Relaxed structures: SiO2

One point defect at a time was put into SiO2: O vacancy (site 2 of 2); O interstitial; Si interstitial. The perfect cell has 36 atoms. Its lattice was held, and the atoms relaxed.

A neutral O vacancy (site 2 of 2) in SiO2 (I-4), 36-atom cell, relaxed in PBE (GPAW):
35
Lattice="-8.841 0 0 0 -8.841 0 -4.4205 -4.4205 7.5911" pbc="T T T"
O -1.856 -4.421 0.87
Si -1.567 -6.006 1.191
Si -1.567 -2.837 1.191
Si -7.252 -5.989 1.412
Si -7.252 -2.854 1.412
O -8.855 -6.223 1.668
O -6.867 -4.421 1.735
O -8.855 -2.62 1.668
O -6.399 -7.012 2.361
O -2.586 -6.529 2.355
O -2.586 -2.313 2.355
O -6.399 -1.831 2.361
O -2.364 -8.842 3.703
Si -2.835 -10.414 3.79
Si -5.98 -10.041 3.826
Si -5.98 -7.642 3.826
Si -2.835 -7.27 3.79
O -4.429 -10.506 4.172
O -4.429 -7.178 4.172
O -10.779 -11.204 4.901
O -10.778 -6.48 4.9
O -6.985 -10.7 4.951
O -6.986 -6.984 4.95
O -7.035 -4.421 5.775
Si -7.278 -11.695 6.217
Si -7.278 -5.988 6.217
Si -10.43 -11.684 6.421
Si -10.43 -6 6.421
O -10.834 -4.421 6.616
O -8.828 -11.478 6.708
O -8.828 -6.205 6.708
O -6.256 -11.313 7.435
O -11.299 -10.753 7.446
O -11.299 -6.931 7.446
O -6.256 -6.371 7.435

A neutral O interstitial in SiO2 (I-4), 36-atom cell, relaxed in PBE (GPAW):
{"group": "C2", "cell": {"a": 17.569, "b": 8.841, "c": 8.841, "beta": 120.21}, "sites": [["O", "2a", 0, 0.5219, 0], ["O", "4c", 0.0006, 0.7506, 0.803], ["O", "4c", 0.0429, 0.0078, 0.0833], ["O", "4c", 0.0445, 0.4673, 0.3287], ["O", "4c", 0.0537, 0.018, 0.7483], ["O", "4c", 0.1187, 0.9453, 0.4081], ["O", "4c", 0.1212, 0.5406, 0.9018], ["O", "4c", 0.1569, 0.4315, 0.6624], ["O", "4c", 0.1613, 0.2506, 0.9134], ["O", "4c", 0.1623, 0.2407, 0.4347], ["O", "4c", 0.1974, 0.0734, 0.7176], ["O", "4c", 0.2127, 0.5299, 0.4463], ["O", "4c", 0.2152, 0.9633, 0.0121], ["Si", "4c", 0.0182, 0.5705, 0.8433], ["Si", "4c", 0.0225, 0.9287, 0.2324], ["Si", "4c", 0.1455, 0.4168, 0.4689], ["Si", "4c", 0.1564, 0.076, 0.8474], ["Si", "4c", 0.1806, 0.42, 0.865], ["Si", "4c", 0.1912, 0.0739, 0.5277]]}

A neutral Si interstitial in SiO2 (I-4), 36-atom cell, relaxed in PBE (GPAW):
37
Lattice="-8.841 0 0 0 -8.841 0 -4.4205 -4.4205 7.5911" pbc="T T T"
O -6.737 -7.01 -0.001
O -7.383 -4.439 0.373
Si -7.3 -2.929 1.025
Si -7.268 -5.917 1.085
Si -1.465 -6.037 1.3
Si -1.492 -2.875 1.383
O -8.739 -6.412 1.615
O -1.741 -4.465 1.65
O -8.757 -2.486 1.654
O -2.432 -6.944 2.243
O -6.206 -2.915 2.235
O -6.254 -5.78 2.359
O -2.431 -1.979 2.36
O -6.204 -8.131 3.548
Si -6.09 -2.224 3.75
Si -3.024 -10.404 3.83
Si -7.521 -9.134 3.811
Si -2.937 -7.218 3.772
Si -5.89 -6.535 3.76
O -3.254 -8.799 3.902
O -4.466 -11.112 4.089
O -4.298 -6.348 4.087
O -10.631 -6.794 4.846
O -6.733 -3.188 4.946
O -10.794 -10.837 4.983
O -6.802 -5.99 4.994
O -10.247 -4.419 5.891
Si -10.264 -6.013 6.226
Si -10.239 -11.672 6.26
Si -7.196 -11.828 6.499
O -8.706 -11.18 6.572
Si -7.247 -5.991 6.564
O -8.787 -6.534 6.708
O -7.158 -4.475 7.189
O -6.213 -10.795 7.315
O -6.264 -6.986 7.403
O -11.347 -6.301 7.419
